Relaxed structures: Mn2V2O7

In Mn2V2O7, one Mn atom in 6 was replaced by Cu or In. All runs used one cell of 33 atoms, in which the atoms and the lattice relaxed.

Cu substituting for Mn in Mn2V2O7 (C2/m), 1 in 6, spin-polarized, relaxed in PBE (VASP):
{"group": "C2", "cell": {"a": 13.467, "b": 8.574, "c": 7.217, "beta": 90.74}, "sites": [["Cu", "2a", 0, 0.521, 0], ["Mn", "2a", 0, 0.155, 0], ["Mn", "4c", 0.1679, 0.0239, 0.6631], ["Mn", "4c", 0.1693, 0.652, 0.6631], ["O", "2b", 0, 0.3442, 0.5], ["O", "4c", 0.0065, 0.9959, 0.7903], ["O", "4c", 0.0232, 0.66, 0.783], ["O", "4c", 0.0662, 0.3398, 0.1445], ["O", "4c", 0.0983, 0.8318, 0.5228], ["O", "4c", 0.1529, 0.7981, 0.1641], ["O", "4c", 0.1587, 0.1762, 0.875], ["O", "4c", 0.1706, 0.172, 0.4468], ["O", "4c", 0.1744, 0.5081, 0.4445], ["O", "4c", 0.1922, 0.5015, 0.8636], ["O", "4c", 0.2279, 0.8379, 0.8137], ["V", "4c", 0.0422, 0.8231, 0.2915], ["V", "4c", 0.1109, 0.3408, 0.373], ["V", "4c", 0.2341, 0.3289, 0.9476]]}
